Relaxed structures: Ta2O5

One point defect at a time was put into Ta2O5: O vacancy (site 3 of 3); Ta vacancy; H interstitial. The perfect cell has 28 atoms. Its lattice was held, and the atoms relaxed.

A neutral H interstitial in Ta2O5 (Pbam), 28-atom cell, relaxed in r2SCAN (VASP) (doubtful):
{"group": "C2", "cell": {"a": 11.287, "b": 7.139, "c": 12.016, "beta": 90.0}, "sites": [["H", "2b", 0, 0.6904, 0.5], ["O", "2b", 0, 0.552, 0.5], ["O", "2b", 0, 0.9494, 0.5], ["O", "4c", 0.0469, 0.4939, 0.2658], ["O", "4c", 0.0475, 0.9892, 0.266], ["O", "4c", 0.1069, 0.7406, 0.108], ["O", "4c", 0.1181, 0.2441, 0.1168], ["O", "4c", 0.119, 0.2461, 0.5967], ["O", "4c", 0.1442, 0.7412, 0.6244], ["O", "4c", 0.2019, 0.47, 0.7714], ["O", "4c", 0.2035, 0.0176, 0.7612], ["O", "4c", 0.2438, 0.9924, 0.996], ["Ta", "4c", 0.0807, 0.9914, 0.6416], ["Ta", "4c", 0.0871, 0.4918, 0.651], ["Ta", "4c", 0.1658, 0.9885, 0.1376], ["Ta", "4c", 0.1706, 0.4973, 0.1417]]}

A neutral H interstitial in Ta2O5 (Pbam), 28-atom cell, relaxed in PBE (VASP):
{"group": "C2", "cell": {"a": 11.556, "b": 7.231, "c": 12.023, "beta": 90.0}, "sites": [["H", "2b", 0, 0.6855, 0.5], ["O", "2b", 0, 0.548, 0.5], ["O", "2b", 0, 0.9554, 0.5], ["O", "4c", 0.0448, 0.4934, 0.2622], ["O", "4c", 0.0457, 0.9903, 0.2634], ["O", "4c", 0.1123, 0.7409, 0.1095], ["O", "4c", 0.1159, 0.2464, 0.5994], ["O", "4c", 0.1228, 0.2442, 0.1179], ["O", "4c", 0.138, 0.7411, 0.6246], ["O", "4c", 0.2039, 0.472, 0.7689], ["O", "4c", 0.205, 0.0149, 0.7589], ["O", "4c", 0.2441, 0.9928, 0.9962], ["Ta", "4c", 0.0791, 0.9918, 0.6425], ["Ta", "4c", 0.0856, 0.4916, 0.6525], ["Ta", "4c", 0.1674, 0.9891, 0.1384], ["Ta", "4c", 0.1724, 0.497, 0.1425]]}
